Relaxed structures: Al2Se5

Sheets with different numbers of layers were taken from layered Al2Se5, stacked as in the bulk. Each sheet stands free in vacuum, and its atoms and in-plane lattice relaxed.

A sheet of Al2Se5 (C2/m), 1 layer, relaxed in HSE06+D3 (VASP):
7
Lattice="3.7567 0 0 -1.8784 7.4054 0 0 0 16.6548" pbc="T T F"
Se 1.878 0.641 6.576
Se 0 4.204 6.798
Al 1.878 2.805 7.444
Se 0 0 8.327
Al 0 4.601 9.211
Se 1.878 3.201 9.857
Se 0 6.765 10.079

A sheet of Al2Se5 (C2/m), 1 layer, relaxed in rVV10 (our DFT code):
7
Lattice="3.8411 0 0 -1.9205 7.4491 0 0 0 16.6548" pbc="T T F"
Se 1.921 0.643 6.51
Se 0 4.265 6.79
Al 1.921 2.837 7.401
Se 0 0 8.327
Al 0 4.613 9.254
Se 1.921 3.184 9.865
Se 0 6.806 10.144

A sheet of Al2Se5 (C2/m), 1 layer, relaxed in r2SCAN+D3(BJ) (our DFT code):
7
Lattice="3.7782 0 0 -1.8891 7.3494 0 0 0 16.6548" pbc="T T F"
Se 1.889 0.626 6.548
Se 0 4.179 6.8
Al 1.889 2.784 7.438
Se 0 0 8.327
Al 0 4.566 9.217
Se 1.889 3.171 9.854
Se 0 6.723 10.107

A sheet of Al2Se5 (C2/m), 2 layers, relaxed in HSE06+D3 (VASP):
14
Lattice="3.756 0 0 -1.878 7.3922 0 0 0 22.9451" pbc="T T F"
Se 1.878 0.614 6.459
Se 0 4.183 6.666
Al 1.878 2.783 7.312
Se 1.878 7.373 8.216
Al 0 4.581 9.078
Se 1.878 3.179 9.723
Se 0 6.737 9.966
Se 0 1.502 12.979
Se 1.878 5.061 13.222
Al 0 3.659 13.867
Se 1.878 0.867 14.729
Al 1.878 5.457 15.633
Se 0 4.057 16.279
Se 0 0.234 16.486

A sheet of Al2Se5 (C2/m), 2 layers, relaxed in rVV10 (our DFT code):
14
Lattice="3.8453 0 0 -1.9227 7.4367 0 0 0 22.9451" pbc="T T F"
Se 1.923 0.616 6.52
Se 0 4.25 6.772
Al 1.923 2.82 7.381
Se 1.923 7.423 8.346
Al 0 4.605 9.235
Se 1.923 3.169 9.843
Se 0 6.788 10.164
Se 0 1.502 12.781
Se 1.923 5.12 13.102
Al 0 3.685 13.71
Se 1.923 0.867 14.599
Al 1.923 5.47 15.564
Se 0 4.039 16.173
Se 0 0.237 16.425

A sheet of Al2Se5 (C2/m), 2 layers, relaxed in r2SCAN+D3(BJ) (our DFT code):
14
Lattice="3.7777 0 0 -1.8888 7.3315 0 0 0 22.9451" pbc="T T F"
Se 1.889 0.601 6.54
Se 0 4.163 6.774
Al 1.889 2.766 7.407
Se 1.889 7.316 8.327
Al 0 4.549 9.191
Se 1.889 3.147 9.821
Se 0 6.698 10.106
Se 0 1.474 12.839
Se 1.889 5.025 13.124
Al 0 3.623 13.755
Se 1.889 0.856 14.618
Al 1.889 5.406 15.538
Se 0 4.009 16.171
Se 0 0.24 16.405

A sheet of Al2Se5 (C2/m), 4 layers, relaxed in HSE06+D3 (VASP):
28
Lattice="3.7556 0 0 -1.8778 7.4149 0 0 0 35.5258" pbc="T T F"
Se 1.878 0.607 6.379
Se 0 4.177 6.578
Al 1.878 2.777 7.226
Se 1.878 7.379 8.133
Al 0 4.578 8.99
Se 1.878 3.175 9.635
Se 0 6.734 9.877
Se 0 1.483 12.813
Se 1.878 5.05 13.035
Al 0 3.646 13.679
Se 1.878 0.84 14.562
Al 1.878 5.449 15.442
Se 0 4.045 16.086
Se 0 0.197 16.31
Se 1.878 2.354 19.216
Se 0 5.921 19.44
Al 1.878 4.516 20.083
Se 0 1.711 20.964
Al 0 6.319 21.847
Se 1.878 4.915 22.491
Se 1.878 1.068 22.713
Se 0 3.232 25.648
Se 1.878 6.79 25.89
Al 0 5.388 26.536
Se 1.878 2.586 27.393
Al 1.878 7.188 28.3
Se 0 5.789 28.948
Se 0 1.944 29.147

A sheet of Al2Se5 (C2/m), 4 layers, relaxed in rVV10 (our DFT code):
28
Lattice="3.8477 0 0 -1.9238 7.4326 0 0 0 35.5258" pbc="T T F"
Se 1.924 0.611 6.525
Se 0 4.246 6.778
Al 1.924 2.816 7.386
Se 1.924 7.416 8.352
Al 0 4.6 9.241
Se 1.924 3.164 9.848
Se 0 6.783 10.17
Se 0 1.475 12.792
Se 1.924 5.108 13.088
Al 0 3.669 13.692
Se 1.924 0.849 14.62
Al 1.924 5.462 15.548
Se 0 4.022 16.153
Se 0 0.224 16.447
Se 1.924 2.333 19.079
Se 0 5.967 19.373
Al 1.924 4.527 19.977
Se 0 1.707 20.906
Al 0 6.32 21.834
Se 1.924 4.881 22.438
Se 1.924 1.082 22.733
Se 0 3.206 25.356
Se 1.924 6.825 25.678
Al 0 5.39 26.285
Se 1.924 2.573 27.174
Al 1.924 7.173 28.14
Se 0 5.743 28.748
Se 0 1.945 29

A sheet of Al2Se5 (C2/m), 4 layers, relaxed in r2SCAN+D3(BJ) (our DFT code):
28
Lattice="3.7775 0 0 -1.8888 7.3245 0 0 0 35.5258" pbc="T T F"
Se 1.889 0.59 6.536
Se 0 4.151 6.77
Al 1.889 2.755 7.403
Se 1.889 7.3 8.323
Al 0 4.536 9.186
Se 1.889 3.134 9.817
Se 0 6.685 10.103
Se 0 1.447 12.829
Se 1.889 5.01 13.095
Al 0 3.605 13.719
Se 1.889 0.834 14.614
Al 1.889 5.388 15.509
Se 0 3.982 16.133
Se 0 0.221 16.399
Se 1.889 2.298 19.127
Se 0 5.861 19.393
Al 1.889 4.456 20.017
Se 0 1.685 20.912
Al 0 6.239 21.806
Se 1.889 4.834 22.431
Se 1.889 1.072 22.697
Se 0 3.159 25.423
Se 1.889 6.71 25.709
Al 0 5.308 26.339
Se 1.889 2.543 27.202
Al 1.889 7.089 28.123
Se 0 5.692 28.756
Se 0 1.93 28.99
